NbV2Al (Ama2)

This crystal was derived from NbV2Ga (Ama2; itself made from V3Ga by substitution) by replacing Ga by Al.

Quantum ESPRESSO relaxed the cell in PBE, with GBRV 1.5 ultrasoft PBE pseudopotentials, cutoffs of 50 Ry for the orbitals and 400 Ry for the density, and Gaussian smearing of 0.1 eV. A copy was also relaxed with the machine-learned potential PET-OMat-S.

Computing times, on virtual CPUs of a shared server
Method | k-points | One run
PBE (Quantum ESPRESSO) | 7×7×7 | 2.2 min on 8 CPUs
MS2 (VASP) | 7×7×7 | not given
PET-OMat-S | n/a | under 1 s on 1 CPU
One run is the wall time to compute the 8-atom cell from scratch, at fixed geometry with those k-points, plus any analysis of its bands, orbitals and charges, which differs between methods.

The density of states is a broadened average over interpolated bands, and can be 20% or more from the value at the Fermi level itself.

The crystal is orthorhombic, Ama2 (No. 40), with a = 4.985 Å, b = 7.147 Å, c = 6.798 Å. Its sites are V 4b (1/4, 0.384, 0.362), 4a (0, 0, 0.505); Al 4b (1/4, 0.248, 0.749); Nb 4b (1/4, 0.123, 0.134).

Formation energy (eV/atom): PBE gives −0.129, PET-OMat-S gives −0.121
Volume per atom (Å³): PBE gives 15.14, PET-OMat-S gives 15.21
Bulk modulus (GPa): PET-OMat-S gives 147
Density of states at E_F (states/eV per atom): PBE gives 1.51

It has no band gap in PBE, and the states at the Fermi level are mainly V d.

At 0 K, PET-OMat-S finds no imaginary vibration in a supercell of 64 atoms.